Relaxed structures: ScPt5Si

In ScPt5Si, every Pt atom was replaced by Pd or Ag. Each began in the structure of ScPt5Si, and the atoms and the lattice relaxed within its symmetry.

ScPt5Si (P4/mmm), relaxed in MS-PBEl (VASP):
{"group": "P4/mmm", "cell": {"a": 3.935, "c": 6.987}, "sites": [["Pt", "1c", 0.5, 0.5, 0], ["Pt", "4i", 0, 0.5, 0.2916], ["Sc", "1a", 0, 0, 0], ["Si", "1d", 0.5, 0.5, 0.5]]}

ScPd5Si (P4/mmm), relaxed in MS-PBEl (VASP):
{"group": "P4/mmm", "cell": {"a": 3.945, "c": 6.94}, "sites": [["Pd", "1c", 0.5, 0.5, 0], ["Pd", "4i", 0, 0.5, 0.2952], ["Sc", "1a", 0, 0, 0], ["Si", "1d", 0.5, 0.5, 0.5]]}

ScAg5Si (P4/mmm), relaxed in PBEsol (our DFT code):
{"group": "P4/mmm", "cell": {"a": 4.27, "c": 6.835}, "sites": [["Ag", "1c", 0.5, 0.5, 0], ["Ag", "4i", 0, 0.5, 0.2895], ["Sc", "1a", 0, 0, 0], ["Si", "1d", 0.5, 0.5, 0.5]]}

ScAg5Si (P4/mmm), relaxed in MS-PBEl (VASP):
{"group": "P4/mmm", "cell": {"a": 4.306, "c": 6.911}, "sites": [["Ag", "1c", 0.5, 0.5, 0], ["Ag", "4i", 0, 0.5, 0.2916], ["Sc", "1a", 0, 0, 0], ["Si", "1d", 0.5, 0.5, 0.5]]}

ScAg5Si (P4/mmm), held on the lattice of ScPt5Si, relaxed in r2SCAN (our DFT code):
{"group": "P4/mmm", "cell": {"a": 3.949, "c": 7.022}, "sites": [["Ag", "1c", 0.5, 0.5, 0], ["Ag", "4i", 0, 0.5, 0.2894], ["Sc", "1a", 0, 0, 0], ["Si", "1d", 0.5, 0.5, 0.5]]}

ScAg5Si (P4/mmm), held on the lattice of ScPt5Si, relaxed in PBEsol (our DFT code):
{"group": "P4/mmm", "cell": {"a": 3.933, "c": 6.972}, "sites": [["Ag", "1c", 0.5, 0.5, 0], ["Ag", "4i", 0, 0.5, 0.289], ["Sc", "1a", 0, 0, 0], ["Si", "1d", 0.5, 0.5, 0.5]]}

ScAg5Si (P4/mmm), held on the lattice of ScPt5Si, relaxed in MS-PBEl (VASP):
{"group": "P4/mmm", "cell": {"a": 3.935, "c": 6.987}, "sites": [["Ag", "1c", 0.5, 0.5, 0], ["Ag", "4i", 0, 0.5, 0.291], ["Sc", "1a", 0, 0, 0], ["Si", "1d", 0.5, 0.5, 0.5]]}
